Computed properties of LiFeI4 (C2/m)

The starting structure is that of NiBr2 (R-3m), with Br replaced by I and Ni replaced by equal parts of Li and Fe in one ordered arrangement.

The geometry is from rev-vdW-DF2 (VASP, 520 eV cutoff) under symmetry constraints.

Computing times, on virtual CPUs of a shared server
Method | k-points | One run
rev-vdW-DF2 (VASP) | 10×10×6 | 3.7 min on 16 CPUs
One run is the wall time to compute the 6-atom cell from scratch, at fixed geometry with those k-points, plus any analysis of its bands, orbitals and charges, which differs between methods.

The density of states is a broadened average over interpolated bands, and can be 20% or more from the value at the Fermi level itself. rev-vdW-DF2 often misses the gap of magnetic compounds like this one. The formation energy's elemental references include the I2 molecule. The spins were started parallel, and another order may lie lower.

Property | rev-vdW-DF2
Formation energy (eV/atom) | −0.750
Spin moment per atom (μB) | 0.72
Volume per atom (Å³) | 30.85
Density of states at E_F (states/eV per atom) | 0.96

It has no band gap in rev-vdW-DF2, and the states at the Fermi level are mainly Fe d and I p.

data_LiFeI4
_symmetry_space_group_name_H-M 'C2/m'
_symmetry_Int_Tables_number 12
_cell_length_a 13.485
_cell_length_b 3.998
_cell_length_c 7.023
_cell_angle_alpha 90
_cell_angle_beta 102.14
_cell_angle_gamma 90
loop_
_atom_site_label
_atom_site_fract_x
_atom_site_fract_y
_atom_site_fract_z
Li1 0 0 0
Fe1 0 0.5 0.5
I1 0.3766 0 0.142
I2 0.122 0 0.3853